Relaxed structures: Co3Pt2Ni3

Biaxial strain was applied to Co3Pt2Ni3 in the (001) plane. Positive strain is tensile. The atoms and the rest of the lattice relaxed, so that the only stress is the imposed one.

Co3Pt2Ni3 (P-4m2), spin-polarized, relaxed in LDA (VASP):
{"group": "P-4m2", "cell": {"a": 3.57, "c": 7.125}, "sites": [["Co", "1b", 0.5, 0.5, 0], ["Co", "2g", 0, 0.5, 0.2483], ["Ni", "1c", 0.5, 0.5, 0.5], ["Ni", "2g", 0, 0.5, 0.7516], ["Pt", "1a", 0, 0, 0], ["Pt", "1d", 0, 0, 0.5]]}

Co3Pt2Ni3 (P-4m2), spin-polarized, relaxed in rSCAN (VASP) (doubtful):
{"group": "P-4m2", "cell": {"a": 3.68, "c": 7.089}, "sites": [["Co", "1b", 0.5, 0.5, 0], ["Co", "2g", 0, 0.5, 0.2473], ["Ni", "1c", 0.5, 0.5, 0.5], ["Ni", "2g", 0, 0.5, 0.7501], ["Pt", "1a", 0, 0, 0], ["Pt", "1d", 0, 0, 0.5]]}

Co3Pt2Ni3 (P-4m2), -1.6% biaxial strain in the (001) plane, spin-polarized, relaxed in LDA (VASP):
{"group": "P-4m2", "cell": {"a": 3.513, "c": 7.255}, "sites": [["Co", "1b", 0.5, 0.5, 0], ["Co", "2g", 0, 0.5, 0.2486], ["Ni", "1c", 0.5, 0.5, 0.5], ["Ni", "2g", 0, 0.5, 0.7517], ["Pt", "1a", 0, 0, 0], ["Pt", "1d", 0, 0, 0.5]]}

Co3Pt2Ni3 (P-4m2), -1.6% biaxial strain in the (001) plane, spin-polarized, relaxed in rSCAN (VASP) (doubtful):
{"group": "P-4m2", "cell": {"a": 3.62, "c": 7.219}, "sites": [["Co", "1b", 0.5, 0.5, 0], ["Co", "2g", 0, 0.5, 0.2472], ["Ni", "1c", 0.5, 0.5, 0.5], ["Ni", "2g", 0, 0.5, 0.7501], ["Pt", "1a", 0, 0, 0], ["Pt", "1d", 0, 0, 0.5]]}

Co3Pt2Ni3 (P-4m2), -0.8% biaxial strain in the (001) plane, spin-polarized, relaxed in LDA (VASP):
{"group": "P-4m2", "cell": {"a": 3.541, "c": 7.19}, "sites": [["Co", "1b", 0.5, 0.5, 0], ["Co", "2g", 0, 0.5, 0.2484], ["Ni", "1c", 0.5, 0.5, 0.5], ["Ni", "2g", 0, 0.5, 0.7517], ["Pt", "1a", 0, 0, 0], ["Pt", "1d", 0, 0, 0.5]]}

Co3Pt2Ni3 (P-4m2), -0.8% biaxial strain in the (001) plane, spin-polarized, relaxed in rSCAN (VASP) (doubtful):
{"group": "P-4m2", "cell": {"a": 3.65, "c": 7.156}, "sites": [["Co", "1b", 0.5, 0.5, 0], ["Co", "2g", 0, 0.5, 0.2471], ["Ni", "1c", 0.5, 0.5, 0.5], ["Ni", "2g", 0, 0.5, 0.7502], ["Pt", "1a", 0, 0, 0], ["Pt", "1d", 0, 0, 0.5]]}

Co3Pt2Ni3 (P-4m2), +0.8% biaxial strain in the (001) plane, spin-polarized, relaxed in LDA (VASP):
{"group": "P-4m2", "cell": {"a": 3.598, "c": 7.058}, "sites": [["Co", "1b", 0.5, 0.5, 0], ["Co", "2g", 0, 0.5, 0.2481], ["Ni", "1c", 0.5, 0.5, 0.5], ["Ni", "2g", 0, 0.5, 0.7515], ["Pt", "1a", 0, 0, 0], ["Pt", "1d", 0, 0, 0.5]]}

Co3Pt2Ni3 (P-4m2), +0.8% biaxial strain in the (001) plane, spin-polarized, relaxed in rSCAN (VASP):
{"group": "P-4m2", "cell": {"a": 3.709, "c": 7.026}, "sites": [["Co", "1b", 0.5, 0.5, 0], ["Co", "2g", 0, 0.5, 0.247], ["Ni", "1c", 0.5, 0.5, 0.5], ["Ni", "2g", 0, 0.5, 0.75], ["Pt", "1a", 0, 0, 0], ["Pt", "1d", 0, 0, 0.5]]}

Co3Pt2Ni3 (P-4m2), +1.6% biaxial strain in the (001) plane, spin-polarized, relaxed in LDA (VASP):
{"group": "P-4m2", "cell": {"a": 3.627, "c": 6.992}, "sites": [["Co", "1b", 0.5, 0.5, 0], ["Co", "2g", 0, 0.5, 0.2478], ["Ni", "1c", 0.5, 0.5, 0.5], ["Ni", "2g", 0, 0.5, 0.7515], ["Pt", "1a", 0, 0, 0], ["Pt", "1d", 0, 0, 0.5]]}

Co3Pt2Ni3 (P-4m2), +1.6% biaxial strain in the (001) plane, spin-polarized, relaxed in rSCAN (VASP):
{"group": "P-4m2", "cell": {"a": 3.738, "c": 6.96}, "sites": [["Co", "1b", 0.5, 0.5, 0], ["Co", "2g", 0, 0.5, 0.247], ["Ni", "1c", 0.5, 0.5, 0.5], ["Ni", "2g", 0, 0.5, 0.7498], ["Pt", "1a", 0, 0, 0], ["Pt", "1d", 0, 0, 0.5]]}

Co3Pt2Ni3 (P-4m2), +1.6% biaxial strain in the (001) plane, other dimensions held, spin-polarized, relaxed in LDA (VASP):
{"group": "P-4m2", "cell": {"a": 3.627, "c": 7.125}, "sites": [["Co", "1b", 0.5, 0.5, 0], ["Co", "2g", 0, 0.5, 0.2479], ["Ni", "1c", 0.5, 0.5, 0.5], ["Ni", "2g", 0, 0.5, 0.7517], ["Pt", "1a", 0, 0, 0], ["Pt", "1d", 0, 0, 0.5]]}

Co3Pt2Ni3 (P-4m2), +1.6% biaxial strain in the (001) plane, other dimensions held, spin-polarized, relaxed in rSCAN (VASP):
{"group": "P-4m2", "cell": {"a": 3.738, "c": 7.093}, "sites": [["Co", "1b", 0.5, 0.5, 0], ["Co", "2g", 0, 0.5, 0.2467], ["Ni", "1c", 0.5, 0.5, 0.5], ["Ni", "2g", 0, 0.5, 0.7502], ["Pt", "1a", 0, 0, 0], ["Pt", "1d", 0, 0, 0.5]]}
